Relaxed structures: Ge2N2O

The amount of H in Ge2N2O was varied, by putting it in place of one O atom in cells of 30 and 20 atoms. In each cell the atoms and the lattice relaxed.

H substituting for O in Ge2N2O (Cmc21), 16.7% H, spin-polarized, relaxed in PBE (GPAW):
30
Lattice="-5.1981 2.9363 4.794 -5.1981 2.9363 -4.794 -5.1898 -5.8578 0" pbc="T T T"
Ge -8.393 -2.027 -3.129
Ge -5.803 2.035 -3.127
N -6.569 -2.167 -2.805
N -3.982 2.166 -2.81
N -6.605 3.681 -2.785
N -6.606 0.75 -2.058
N -9.192 -0.749 -2.039
N -4 -0.747 -1.868
Ge -10.998 -0.904 -1.685
Ge -5.837 -0.889 -1.653
Ge -8.434 0.942 -1.729
Ge -3.217 0.929 -1.646
O -11.412 -1.392 0
O -6.355 -1.368 0
H -8.664 1.238 0
O -14.028 1.412 0
O -3.595 1.539 0
O -11.417 4.461 0
Ge -3.217 0.929 1.646
Ge -10.998 -0.904 1.685
Ge -5.837 -0.889 1.653
Ge -8.434 0.942 1.729
N -4 -0.747 1.868
N -9.192 -0.749 2.039
N -6.606 0.75 2.058
N -6.569 -2.167 2.805
N -3.982 2.166 2.81
N -6.605 3.681 2.785
Ge -8.393 -2.027 3.129
Ge -5.803 2.035 3.127

H substituting for O in Ge2N2O (Cmc21), 25% H, spin-polarized, relaxed in PBE (GPAW):
20
Lattice="-0.0088 5.8668 0 -5.1926 -2.9256 -4.828 -5.2014 2.9412 4.828" pbc="T T T"
Ge -5.806 2.034 -3.138
N -3.998 2.176 -2.782
N -6.593 3.694 -2.804
N -6.616 0.744 -2.083
N -3.999 -0.753 -1.888
Ge -5.839 -0.89 -1.663
Ge -8.439 0.944 -1.738
Ge -3.209 0.924 -1.653
H -8.659 1.238 0
O -3.581 1.514 0
O -6.36 4.511 0
O -1.001 4.488 0
Ge -5.848 4.977 1.663
Ge -8.448 6.811 1.738
Ge -3.218 6.791 1.653
N -4.008 5.114 1.888
N -6.625 6.611 2.083
N -3.998 2.176 2.782
N -6.593 3.694 2.804
Ge -5.806 2.034 3.138
